Relaxed structures: ZnS

Biaxial strain was applied to ZnS in the (10-10) plane. Positive strain is tensile. The atoms and the rest of the lattice relaxed, so that the only stress is the imposed one.

ZnS (P63mc), relaxed in vdW-DF-cx (SIESTA):
{"group": "P6_3mc", "cell": {"a": 3.832, "c": 6.278}, "sites": [["S", "2b", "1/3", "2/3", 0.3747], ["Zn", "2b", "1/3", "2/3", 0.0001]]}

ZnS (P63mc), -1% biaxial strain in the (10-10) plane, relaxed in r2SCAN (VASP):
{"group": "Cmc2_1", "cell": {"a": 3.767, "b": 6.644, "c": 6.182}, "sites": [["S", "4a", 0, 0.3353, 0.6247], ["Zn", "4a", 0, 0.334, 0.0005]]}

ZnS (P63mc), -1% biaxial strain in the (10-10) plane, relaxed in vdW-DF2 (VASP):
{"group": "Cmc2_1", "cell": {"a": 3.893, "b": 6.861, "c": 6.403}, "sites": [["S", "4a", 0, 0.3356, 0.6251], ["Zn", "4a", 0, 0.333, 0.0001]]}

ZnS (P63mc), -1% biaxial strain in the (10-10) plane, relaxed in vdW-DF-cx (SIESTA):
{"group": "Cmc2_1", "cell": {"a": 3.794, "b": 6.689, "c": 6.215}, "sites": [["S", "4a", 0, 0.3363, 0.6244], ["Zn", "4a", 0, 0.3327, 0.0008]]}

ZnS (P63mc), +1% biaxial strain in the (10-10) plane, relaxed in r2SCAN (VASP):
{"group": "Cmc2_1", "cell": {"a": 3.843, "b": 6.535, "c": 6.307}, "sites": [["S", "4a", 0, 0.332, 0.8737], ["Zn", "4a", 0, 0.3319, 0.5011]]}

ZnS (P63mc), +1% biaxial strain in the (10-10) plane, relaxed in vdW-DF2 (VASP):
{"group": "Cmc2_1", "cell": {"a": 3.971, "b": 6.764, "c": 6.532}, "sites": [["S", "4a", 0, 0.3306, 0.6262], ["Zn", "4a", 0, 0.3343, 0.999]]}

ZnS (P63mc), +1% biaxial strain in the (10-10) plane, relaxed in vdW-DF-cx (SIESTA):
{"group": "Cmc2_1", "cell": {"a": 3.871, "b": 6.582, "c": 6.34}, "sites": [["S", "4a", 0, 0.3304, 0.8739], ["Zn", "4a", 0, 0.3338, 0.5009]]}

ZnS (P63mc), +2% biaxial strain in the (10-10) plane, relaxed in r2SCAN (VASP):
{"group": "Cmc2_1", "cell": {"a": 3.881, "b": 6.486, "c": 6.37}, "sites": [["S", "4a", 0, 0.3296, 0.6268], ["Zn", "4a", 0, 0.332, 0.9984]]}

ZnS (P63mc), +2% biaxial strain in the (10-10) plane, relaxed in vdW-DF2 (VASP):
{"group": "Cmc2_1", "cell": {"a": 4.011, "b": 6.718, "c": 6.597}, "sites": [["S", "4a", 0, 0.3286, 0.8734], ["Zn", "4a", 0, 0.3345, 0.5014]]}

ZnS (P63mc), +2% biaxial strain in the (10-10) plane, relaxed in vdW-DF-cx (SIESTA):
{"group": "Cmc2_1", "cell": {"a": 3.909, "b": 6.514, "c": 6.403}, "sites": [["S", "4a", 0, 0.3274, 0.873], ["Zn", "4a", 0, 0.3339, 0.5018]]}

ZnS (P63mc), +2% biaxial strain in the (10-10) plane, other dimensions held, relaxed in r2SCAN (VASP):
{"group": "Cmc2_1", "cell": {"a": 3.881, "b": 6.59, "c": 6.37}, "sites": [["S", "4a", 0, 0.331, 0.6261], ["Zn", "4a", 0, 0.3331, 0.9991]]}

ZnS (P63mc), +2% biaxial strain in the (10-10) plane, other dimensions held, relaxed in vdW-DF2 (VASP):
{"group": "Cmc2_1", "cell": {"a": 4.011, "b": 6.811, "c": 6.597}, "sites": [["S", "4a", 0, 0.3309, 0.8739], ["Zn", "4a", 0, 0.3337, 0.5009]]}

ZnS (P63mc), +2% biaxial strain in the (10-10) plane, other dimensions held, relaxed in vdW-DF-cx (SIESTA):
{"group": "Cmc2_1", "cell": {"a": 3.909, "b": 6.638, "c": 6.403}, "sites": [["S", "4a", 0, 0.3311, 0.8739], ["Zn", "4a", 0, 0.3328, 0.5009]]}
